Relaxed structures: YNbO4

In YNbO4, every Y atom was replaced by Al, Sc or La. Each began in the structure of YNbO4, and the atoms and the lattice relaxed within its symmetry.

YNbO4 (P-4m2), unstable to distortion according to a learned potential, relaxed in LDA (VASP) (doubtful):
{"group": "P-4m2", "cell": {"a": 3.531, "c": 5.279}, "sites": [["Nb", "1a", 0, 0, 0], ["O", "2g", 0, 0.5, 0.2652], ["O", "2g", 0, 0.5, 0.8181], ["Y", "1c", 0.5, 0.5, 0.5]]}

AlNbO4 (P-4m2), unstable to distortion according to a learned potential, relaxed in LDA (VASP):
{"group": "P-4m2", "cell": {"a": 3.357, "c": 5.056}, "sites": [["Al", "1c", 0.5, 0.5, 0.5], ["Nb", "1a", 0, 0, 0], ["O", "2g", 0, 0.5, 0.3274], ["O", "2g", 0, 0.5, 0.8268]]}

LaNbO4 (P-4m2), unstable to distortion according to a learned potential, relaxed in LDA (VASP):
{"group": "P-4m2", "cell": {"a": 3.581, "c": 5.623}, "sites": [["La", "1c", 0.5, 0.5, 0.5], ["Nb", "1a", 0, 0, 0], ["O", "2g", 0, 0.5, 0.2513], ["O", "2g", 0, 0.5, 0.8334]]}

ScNbO4 (P-4m2), held on the lattice of YNbO4, relaxed in LDA (VASP) (doubtful):
{"group": "P-4m2", "cell": {"a": 3.531, "c": 5.278}, "sites": [["Nb", "1a", 0, 0, 0], ["O", "2g", 0, 0.5, 0.2995], ["O", "2g", 0, 0.5, 0.8337], ["Sc", "1c", 0.5, 0.5, 0.5]]}
